Relaxed structures: Ti2Pt9In

In Ti2Pt9In, one Ti atom in 4 was replaced by V, Mo or W. All runs used one cell of 24 atoms, in which the atoms and the lattice relaxed.

V substituting for Ti in Ti2Pt9In (P4/mmm), 1 in 4, spin-polarized, relaxed in r2SCAN:
{"group": "I4mm", "cell": {"a": 5.578, "c": 23.731}, "sites": [["In", "2a", 0, 0, 0.5002], ["In", "2a", 0, 0, 0], ["Pt", "4b", 0, 0.5, 0.0001], ["Pt", "4b", 0, 0.5, 0.169], ["Pt", "4b", 0, 0.5, 0.3311], ["Pt", "8c", 0.2494, 0.2494, 0.25], ["Pt", "8c", 0.2496, 0.2496, 0.0889], ["Pt", "8c", 0.25, 0.25, 0.9114], ["Ti", "2a", 0, 0, 0.3337], ["Ti", "2a", 0, 0, 0.6666], ["Ti", "2a", 0, 0, 0.8329], ["V", "2a", 0, 0, 0.1654]]}

V substituting for Ti in Ti2Pt9In (P4/mmm), 1 in 4, spin-polarized, relaxed in PBEsol:
{"group": "I4mm", "cell": {"a": 5.544, "c": 23.613}, "sites": [["In", "2a", 0, 0, 0.5004], ["In", "2a", 0, 0, 0.9998], ["Pt", "4b", 0, 0.5, 0.0002], ["Pt", "4b", 0, 0.5, 0.1689], ["Pt", "4b", 0, 0.5, 0.331], ["Pt", "8c", 0.2489, 0.2489, 0.0891], ["Pt", "8c", 0.2489, 0.2489, 0.2495], ["Pt", "8c", 0.25, 0.25, 0.4114], ["Ti", "2a", 0, 0, 0.3337], ["Ti", "2a", 0, 0, 0.6667], ["Ti", "2a", 0, 0, 0.8331], ["V", "2a", 0, 0, 0.1659]]}

Mo substituting for Ti in Ti2Pt9In (P4/mmm), 1 in 4, spin-polarized, relaxed in r2SCAN:
{"group": "I4mm", "cell": {"a": 5.583, "c": 23.837}, "sites": [["In", "2a", 0, 0, 0.4995], ["In", "2a", 0, 0, 0.9994], ["Mo", "2a", 0, 0, 0.1665], ["Pt", "4b", 0, 0.5, 0.1689], ["Pt", "4b", 0, 0.5, 0.3312], ["Pt", "4b", 0, 0.5, 0.5], ["Pt", "8c", 0.2493, 0.2493, 0.2499], ["Pt", "8c", 0.2497, 0.2497, 0.0885], ["Pt", "8c", 0.2499, 0.2499, 0.4113], ["Ti", "2a", 0, 0, 0.3345], ["Ti", "2a", 0, 0, 0.6666], ["Ti", "2a", 0, 0, 0.8346]]}

Mo substituting for Ti in Ti2Pt9In (P4/mmm), 1 in 4, spin-polarized, relaxed in PBEsol:
{"group": "I4mm", "cell": {"a": 5.553, "c": 23.709}, "sites": [["In", "2a", 0, 0, 0.4995], ["In", "2a", 0, 0, 0.9994], ["Mo", "2a", 0, 0, 0.1668], ["Pt", "4b", 0, 0.5, 0], ["Pt", "4b", 0, 0.5, 0.1688], ["Pt", "4b", 0, 0.5, 0.3312], ["Pt", "8c", 0.2492, 0.2492, 0.2499], ["Pt", "8c", 0.2496, 0.2496, 0.0885], ["Pt", "8c", 0.2499, 0.2499, 0.4113], ["Ti", "2a", 0, 0, 0.3343], ["Ti", "2a", 0, 0, 0.6666], ["Ti", "2a", 0, 0, 0.8346]]}

W substituting for Ti in Ti2Pt9In (P4/mmm), 1 in 4, relaxed in r2SCAN:
{"group": "I4mm", "cell": {"a": 5.586, "c": 23.838}, "sites": [["In", "2a", 0, 0, 0.4995], ["In", "2a", 0, 0, 0.9991], ["Pt", "4b", 0, 0.5, 0.0003], ["Pt", "4b", 0, 0.5, 0.1689], ["Pt", "4b", 0, 0.5, 0.3309], ["Pt", "8c", 0.2488, 0.2488, 0.2494], ["Pt", "8c", 0.2492, 0.2492, 0.0888], ["Pt", "8c", 0.2499, 0.2499, 0.4113], ["Ti", "2a", 0, 0, 0.3348], ["Ti", "2a", 0, 0, 0.6666], ["Ti", "2a", 0, 0, 0.8354], ["W", "2a", 0, 0, 0.167]]}

W substituting for Ti in Ti2Pt9In (P4/mmm), 1 in 4, relaxed in PBEsol:
{"group": "I4mm", "cell": {"a": 5.557, "c": 23.708}, "sites": [["In", "2a", 0, 0, 0.4994], ["In", "2a", 0, 0, 0.9992], ["Pt", "4b", 0, 0.5, 0.0002], ["Pt", "4b", 0, 0.5, 0.1689], ["Pt", "4b", 0, 0.5, 0.3311], ["Pt", "8c", 0.2489, 0.2489, 0.2496], ["Pt", "8c", 0.2494, 0.2494, 0.0886], ["Pt", "8c", 0.25, 0.25, 0.4113], ["Ti", "2a", 0, 0, 0.3346], ["Ti", "2a", 0, 0, 0.6666], ["Ti", "2a", 0, 0, 0.8351], ["W", "2a", 0, 0, 0.167]]}
